AuAlTiSe4 (I-4)

AuAlTiSe4 was derived from AgAlSnSe4 (I-4) by replacing Sn by Ti, then replacing Ag by Au.

How was it computed?
VASP relaxed the cell in HSE06, with PBE PAW potentials (Al, Ti_sv, Se, Au), a 520 eV cutoff, Gaussian smearing of 0.02 eV, 25% exact exchange screened at 0.2 1/Å, and energies, forces and stresses corrected to twice the k-points along each axis by r2SCAN's change. A copy was also relaxed with r2SCAN (VASP) and the machine-learned potential SevenNet-l3i5+D3(BJ).

Computing times, on virtual CPUs of a shared AMD EPYC server
Method | k-points | One run
HSE06 (VASP) | 2×2×2 | not given
r2SCAN (VASP) | 6×6×6 | not given
SCAN (VASP) | 6×6×6 | not given
TASK (VASP) | 6×6×6 | not given
CAM-B3LYP (VASP) | 3×3×3 | not given
SevenNet-l3i5+D3(BJ) | n/a | 1 s on 1 CPU
PBEsol+DMFT (w2dynamics) | 6×6×6 | 5.6 min on 8 CPUs
One run is the wall time to compute the 7-atom cell from scratch, at fixed geometry with those k-points, plus any analysis of its bands, orbitals and charges, which differs between methods. Semilocal runs correct the energies, forces and stresses of HSE06 (VASP) for a coarse k-mesh, and a single run's time leaves them out. DMFT's k-points and times are for primitive cells, which can have fewer atoms, and one run covers its bands and all the iterations of its loop.

Optical values are for the mean permittivity over polarisations, from direct transitions, broadened by 0.1 eV or more, and lack excitons, local fields and phonons. They have a k-mesh of their own (10×10×10), which can leave them a few per cent off. For HSE06 they come from its own bands, often on a coarser mesh. The onset of absorption is not the band gap. In tests on known crystals, it was typically 23% too low in PBEsol and 8% too low in r2SCAN, but 9% too high with the hybrid HSE06. In tests on transparent crystals, the index at 589 nm was typically 11% too high in PBEsol and 6% too high in r2SCAN, and 3 or 4% off with the hybrid HSE06. The HSE06 k-mesh is coarse, which can put its gap about 0.1 eV off.

Where are the atoms?
The crystal is tetragonal (I-4). Its primitive cell in fractional coordinates:
a, b, c = 6.82, 6.82, 6.82 Å; α, β, γ = 130.3°, 130.3°, 72.93°
Al 0.25 0.75 0.5
Se 0.1323 0.6 0.0003
Se 0.4 0.4002 0.5322
Se 0.5998 0.132 0.9997
Se 0.868 0.8677 0.4678
Au 0 0 0
Ti 0.5 0.5 0

What is known of its stability?
At 0 K, PBEsol in the program VASP finds a vibration that is very soft or unstable.

What does the calculation predict?
Property | HSE06 | r2SCAN | SevenNet-l3i5+D3(BJ)
Band gap (eV) | 1.70 | 1.05 | n/a
Formation energy (eV/atom) | −0.787 | −0.794 | −0.618
Volume per atom (Å³) | 25.75 | 25.73 | 24.23
Onset of strong absorption (10 per μm), in eV | 2.25 | 1.56 | n/a
Reflectance at 589 nm (%) | 32.2 | 38.2 | n/a
Refractive index at 589 nm | 3.62 | 3.47 | n/a

In HSE06 the gap is indirect. CAM-B3LYP typically makes a semiconductor's gap 2.5 eV too wide. The hybrid CAM-B3LYP in the program VASP disagrees on the band gap, giving 4.29 eV. Dynamical mean-field theory (PBEsol+DMFT in w2dynamics; U = 3.7 eV and J = 0.57 eV on Ti d; a static U of 3 eV on Se p) describes the paramagnet at 600 K. Such results depend on U and J, and a gap is typically 0.6 eV off. The paramagnet is an insulator, whose states are 8% Ti d just below the gap and 78% just above. It has a gap of about 0.8 eV and no large unscreened d moment.